Relaxed structures: YIn3

In YIn3, every Y atom was replaced by Sc or La. Each began in the structure of YIn3, and the atoms and the lattice relaxed within its symmetry.

YIn3 (I4/mmm), relaxed in r2SCAN (our DFT code):
{"group": "I4/mmm", "cell": {"a": 4.461, "c": 10.067}, "sites": [["In", "2b", 0, 0, 0.5], ["In", "4d", 0, 0.5, 0.25], ["Y", "2a", 0, 0, 0]]}

YIn3 (I4/mmm), relaxed in PBEsol (our DFT code):
{"group": "I4/mmm", "cell": {"a": 4.419, "c": 9.928}, "sites": [["In", "2b", 0, 0, 0.5], ["In", "4d", 0, 0.5, 0.25], ["Y", "2a", 0, 0, 0]]}

YIn3 (I4/mmm), relaxed in LDA (Quantum ESPRESSO):
{"group": "I4/mmm", "cell": {"a": 4.365, "c": 9.8}, "sites": [["In", "2b", 0, 0, 0.5], ["In", "4d", 0, 0.5, 0.25], ["Y", "2a", 0, 0, 0]]}

YIn3 (I4/mmm), relaxed in r2SCAN+SOC (our DFT code):
{"group": "I4/mmm", "cell": {"a": 4.46, "c": 10.058}, "sites": [["In", "2b", 0, 0, 0.5], ["In", "4d", 0, 0.5, 0.25], ["Y", "2a", 0, 0, 0]]}

YIn3 (I4/mmm), relaxed in mBEEF (VASP):
{"group": "I4/mmm", "cell": {"a": 4.457, "c": 10.051}, "sites": [["In", "2b", 0, 0, 0.5], ["In", "4d", 0, 0.5, 0.25], ["Y", "2a", 0, 0, 0]]}

ScIn3 (I4/mmm), relaxed in r2SCAN (our DFT code):
{"group": "I4/mmm", "cell": {"a": 4.335, "c": 9.774}, "sites": [["In", "2b", 0, 0, 0.5], ["In", "4d", 0, 0.5, 0.25], ["Sc", "2a", 0, 0, 0]]}

ScIn3 (I4/mmm), relaxed in PBEsol (our DFT code):
{"group": "I4/mmm", "cell": {"a": 4.3, "c": 9.664}, "sites": [["In", "2b", 0, 0, 0.5], ["In", "4d", 0, 0.5, 0.25], ["Sc", "2a", 0, 0, 0]]}

ScIn3 (I4/mmm), relaxed in LDA (Quantum ESPRESSO):
{"group": "I4/mmm", "cell": {"a": 4.242, "c": 9.543}, "sites": [["In", "2b", 0, 0, 0.5], ["In", "4d", 0, 0.5, 0.25], ["Sc", "2a", 0, 0, 0]]}

ScIn3 (I4/mmm), relaxed in r2SCAN+SOC (our DFT code):
{"group": "I4/mmm", "cell": {"a": 4.333, "c": 9.767}, "sites": [["In", "2b", 0, 0, 0.5], ["In", "4d", 0, 0.5, 0.25], ["Sc", "2a", 0, 0, 0]]}

ScIn3 (I4/mmm), relaxed in mBEEF (VASP):
{"group": "I4/mmm", "cell": {"a": 4.326, "c": 9.762}, "sites": [["In", "2b", 0, 0, 0.5], ["In", "4d", 0, 0.5, 0.25], ["Sc", "2a", 0, 0, 0]]}

LaIn3 (I4/mmm), unstable to distortion according to a learned potential, relaxed in r2SCAN (our DFT code):
{"group": "I4/mmm", "cell": {"a": 4.683, "c": 10.13}, "sites": [["In", "2b", 0, 0, 0.5], ["In", "4d", 0, 0.5, 0.25], ["La", "2a", 0, 0, 0]]}

LaIn3 (I4/mmm), unstable to distortion according to a learned potential, relaxed in PBEsol (our DFT code):
{"group": "I4/mmm", "cell": {"a": 4.641, "c": 9.892}, "sites": [["In", "2b", 0, 0, 0.5], ["In", "4d", 0, 0.5, 0.25], ["La", "2a", 0, 0, 0]]}

LaIn3 (I4/mmm), unstable to distortion according to a learned potential, relaxed in r2SCAN+SOC (our DFT code):
{"group": "I4/mmm", "cell": {"a": 4.679, "c": 10.134}, "sites": [["In", "2b", 0, 0, 0.5], ["In", "4d", 0, 0.5, 0.25], ["La", "2a", 0, 0, 0]]}

LaIn3 (I4/mmm), unstable to distortion according to a learned potential, relaxed in mBEEF (VASP):
{"group": "I4/mmm", "cell": {"a": 4.673, "c": 10.063}, "sites": [["In", "2b", 0, 0, 0.5], ["In", "4d", 0, 0.5, 0.25], ["La", "2a", 0, 0, 0]]}

LaIn3 (I4/mmm), unstable to distortion according to a learned potential, relaxed in LDA (CP2K):
{"group": "I4/mmm", "cell": {"a": 4.59, "c": 9.887}, "sites": [["In", "2b", 0, 0, 0.5], ["In", "4d", 0, 0.5, 0.25], ["La", "2a", 0, 0, 0]]}

ScIn3 (I4/mmm), held on the lattice of YIn3, relaxed in r2SCAN (our DFT code):
{"group": "I4/mmm", "cell": {"a": 4.461, "c": 10.067}, "sites": [["In", "2b", 0, 0, 0.5], ["In", "4d", 0, 0.5, 0.25], ["Sc", "2a", 0, 0, 0]]}

ScIn3 (I4/mmm), held on the lattice of YIn3, relaxed in PBEsol (our DFT code):
{"group": "I4/mmm", "cell": {"a": 4.419, "c": 9.928}, "sites": [["In", "2b", 0, 0, 0.5], ["In", "4d", 0, 0.5, 0.25], ["Sc", "2a", 0, 0, 0]]}

ScIn3 (I4/mmm), held on the lattice of YIn3, relaxed in r2SCAN+SOC (our DFT code):
{"group": "I4/mmm", "cell": {"a": 4.46, "c": 10.058}, "sites": [["In", "2b", 0, 0, 0.5], ["In", "4d", 0, 0.5, 0.25], ["Sc", "2a", 0, 0, 0]]}

ScIn3 (I4/mmm), held on the lattice of YIn3, relaxed in mBEEF (VASP):
{"group": "I4/mmm", "cell": {"a": 4.457, "c": 10.051}, "sites": [["In", "2b", 0, 0, 0.5], ["In", "4d", 0, 0.5, 0.25], ["Sc", "2a", 0, 0, 0]]}

ScIn3 (I4/mmm), held on the lattice of YIn3, relaxed in LDA (CP2K):
{"group": "I4/mmm", "cell": {"a": 4.368, "c": 9.814}, "sites": [["In", "2b", 0, 0, 0.5], ["In", "4d", 0, 0.5, 0.25], ["Sc", "2a", 0, 0, 0]]}
